Relaxed structures: CaRh3Sn2

In CaRh3Sn2, every Ca atom was replaced by Sr or Y. Each began in the structure of CaRh3Sn2, and the atoms and the lattice relaxed within its symmetry.

CaRh3Sn2 (P6mm), relaxed in PBEsol (our DFT code):
{"group": "P6mm", "cell": {"a": 5.739, "c": 4.117}, "sites": [["Ca", "1a", 0, 0, 0.9905], ["Rh", "3c", 0, 0.5, 0.201], ["Sn", "2b", "1/3", "2/3", 0.6985]]}

CaRh3Sn2 (P6mm), relaxed in SOGGA (VASP):
{"group": "P6mm", "cell": {"a": 5.715, "c": 4.106}, "sites": [["Ca", "1a", 0, 0, 0.9703], ["Rh", "3c", 0, 0.5, 0.2051], ["Sn", "2b", "1/3", "2/3", 0.7025]]}

CaRh3Sn2 (P6mm), relaxed in HSE06 (our DFT code):
{"group": "P6mm", "cell": {"a": 5.784, "c": 4.102}, "sites": [["Ca", "1a", 0, 0, 0.0052], ["Rh", "3c", 0, 0.5, 0.1981], ["Sn", "2b", "1/3", "2/3", 0.6954]]}

SrRh3Sn2 (P6mm), relaxed in PBEsol (our DFT code):
{"group": "P6mm", "cell": {"a": 5.857, "c": 4.041}, "sites": [["Rh", "3c", 0, 0.5, 0.2234], ["Sn", "2b", "1/3", "2/3", 0.7207], ["Sr", "1a", 0, 0, 0.8788]]}

SrRh3Sn2 (P6mm), relaxed in SOGGA (VASP):
{"group": "P6mm", "cell": {"a": 5.833, "c": 4.028}, "sites": [["Rh", "3c", 0, 0.5, 0.2294], ["Sn", "2b", "1/3", "2/3", 0.7272], ["Sr", "1a", 0, 0, 0.8478]]}

SrRh3Sn2 (P6mm), relaxed in HSE06 (our DFT code):
{"group": "P6mm", "cell": {"a": 5.906, "c": 4.023}, "sites": [["Rh", "3c", 0, 0.5, 0.2232], ["Sn", "2b", "1/3", "2/3", 0.7205], ["Sr", "1a", 0, 0, 0.8797]]}

YRh3Sn2 (P6mm), relaxed in SOGGA (VASP):
{"group": "P6mm", "cell": {"a": 5.61, "c": 4.2}, "sites": [["Rh", "3c", 0, 0.5, 0.2026], ["Sn", "2b", "1/3", "2/3", 0.6984], ["Y", "1a", 0, 0, 0.9861]]}

SrRh3Sn2 (P6mm), held on the lattice of CaRh3Sn2, relaxed in r2SCAN (our DFT code):
{"group": "P6mm", "cell": {"a": 5.791, "c": 4.116}, "sites": [["Rh", "3c", 0, 0.5, 0.2212], ["Sn", "2b", "1/3", "2/3", 0.7171], ["Sr", "1a", 0, 0, 0.8926]]}

SrRh3Sn2 (P6mm), held on the lattice of CaRh3Sn2, relaxed in PBEsol (our DFT code):
{"group": "P6mm", "cell": {"a": 5.739, "c": 4.117}, "sites": [["Rh", "3c", 0, 0.5, 0.2212], ["Sn", "2b", "1/3", "2/3", 0.7174], ["Sr", "1a", 0, 0, 0.8919]]}

SrRh3Sn2 (P6mm), held on the lattice of CaRh3Sn2, relaxed in SOGGA (VASP):
{"group": "P6mm", "cell": {"a": 5.715, "c": 4.106}, "sites": [["Rh", "3c", 0, 0.5, 0.2255], ["Sn", "2b", "1/3", "2/3", 0.7221], ["Sr", "1a", 0, 0, 0.8696]]}

SrRh3Sn2 (P6mm), held on the lattice of CaRh3Sn2, relaxed in HSE06 (our DFT code):
{"group": "P6mm", "cell": {"a": 5.784, "c": 4.102}, "sites": [["Rh", "3c", 0, 0.5, 0.2186], ["Sn", "2b", "1/3", "2/3", 0.7147], ["Sr", "1a", 0, 0, 0.9054]]}
